Relaxed structures: LaFeO3

Hydrostatic pressure was applied to LaFeO3. The atoms and the lattice relaxed at each pressure.

LaFeO3 (Pm-3m), at 1.5 GPa, spin-polarized, relaxed in PBEsol (VASP):
{"group": "Pm-3m", "cell": {"a": 3.797}, "sites": [["Fe", "1b", 0.5, 0.5, 0.5], ["La", "1a", 0, 0, 0], ["O", "3c", 0, 0.5, 0.5]]}

LaFeO3 (Pm-3m), at 6 GPa, spin-polarized, relaxed in PBEsol (VASP):
{"group": "Pm-3m", "cell": {"a": 3.77}, "sites": [["Fe", "1b", 0.5, 0.5, 0.5], ["La", "1a", 0, 0, 0], ["O", "3c", 0, 0.5, 0.5]]}
